Relaxed structures: In2SeS

One point defect at a time was put into a sheet of In2SeS: In vacancy (next to 1 In and 3 S); Se vacancy; In-on-Se antisite. The perfect cell has 36 atoms. Its lattice was held, and the atoms relaxed.

A neutral In vacancy (next to 1 In and 3 S) in a sheet of In2SeS, 36-atom cell, spin-polarized, relaxed in PBE:
35
Lattice="12.0086 0 0 -6.0043 10.3997 0 0 0 18.2581" pbc="T T F"
Se 8.006 2.311 6.532
Se -0.174 2.411 6.463
Se 4.176 2.411 6.463
Se -2.001 5.778 6.532
Se 2.001 5.774 6.481
Se 6.004 5.778 6.532
Se -4.003 9.044 6.463
Se -0.003 9.246 6.481
Se 4.006 9.246 6.481
In 2.001 1.156 6.836
In 2.001 8.089 7.81
In 6.069 1.092 7.915
In 9.942 1.092 7.915
In 8.006 4.622 7.863
In 0.022 4.71 7.915
In 3.98 4.71 7.915
In -1.914 8.064 7.915
In 5.917 8.064 7.915
In 2.001 8.089 10.639
In 8.006 4.622 10.689
In 5.943 1.195 10.751
In 10.068 1.195 10.751
In -0.004 4.55 10.751
In 4.006 4.55 10.751
In -2.066 8.122 10.751
In 6.069 8.122 10.751
S 0.093 2.257 11.62
S 3.909 2.257 11.62
S -4.003 9.352 11.62
S 8.006 2.313 11.783
S -2.004 5.776 11.783
S 2.001 5.791 11.769
S 6.006 5.776 11.783
S 0.012 9.238 11.769
S 3.991 9.238 11.769

A neutral Se vacancy in a sheet of In2SeS, 36-atom cell, relaxed in PBE:
35
Lattice="12.0086 0 0 -6.0043 10.3997 0 0 0 18.2581" pbc="T T F"
Se 6.004 5.778 6.449
Se 0 9.244 6.441
Se 3.892 2.291 6.538
Se 8.117 2.291 6.538
Se -1.928 5.691 6.538
Se 1.928 5.691 6.538
Se -4.041 9.351 6.538
Se 4.041 9.351 6.538
In 6.004 1.149 7.773
In 1.709 1.324 7.831
In 10.299 1.324 7.831
In 0 4.285 7.831
In 4.011 4.627 7.794
In 7.997 4.627 7.794
In -1.996 8.092 7.773
In 1.996 8.092 7.773
In 6.004 8.079 7.794
In 6.004 1.155 10.603
In 4.021 4.632 10.618
In 7.988 4.632 10.618
In -2.001 8.089 10.603
In 2.001 8.089 10.603
In 6.004 8.068 10.618
In 1.945 1.188 10.689
In 10.063 1.188 10.689
In 0 4.557 10.689
S 4.01 2.315 11.736
S 7.999 2.315 11.736
S -2.009 5.781 11.736
S 2.009 5.781 11.736
S -4.003 9.236 11.736
S 0 9.244 11.731
S 4.003 9.236 11.736
S 6.004 5.778 11.782
S 0 2.311 11.941

A neutral In-on-Se antisite in a sheet of In2SeS, 36-atom cell, spin-polarized, relaxed in PBE:
36
Lattice="12.0086 0 0 -6.0043 10.3997 0 0 0 18.2581" pbc="T T F"
In 0.361 2.064 5.154
Se 5.962 5.801 6.485
Se -0.016 9.251 6.464
Se 3.869 2.286 6.571
Se 8.079 2.311 6.553
Se -1.966 5.709 6.553
Se 1.882 5.666 6.567
Se -4.05 9.371 6.574
Se 4.038 9.402 6.568
In 5.996 1.159 7.798
In 3.977 4.628 7.828
In 7.963 4.645 7.817
In -2.008 8.089 7.797
In 1.989 8.093 7.774
In 5.983 8.106 7.829
In 10.271 1.393 7.871
In -0.072 4.268 7.866
In 1.763 1.295 7.978
In 5.992 1.16 10.633
In 7.974 4.638 10.643
In -2.013 8.093 10.633
In 1.991 8.093 10.614
In 10.046 1.196 10.719
In -0.017 4.564 10.715
In 4.003 4.63 10.655
In 5.996 8.082 10.656
In 1.97 1.172 10.81
S 4.03 2.333 11.815
S 7.981 2.327 11.769
S -2.029 5.787 11.767
S 1.994 5.791 11.76
S 5.988 5.785 11.801
S -4.01 9.206 11.815
S -0.006 9.245 11.754
S 3.986 9.24 11.762
S -0.011 2.316 11.98
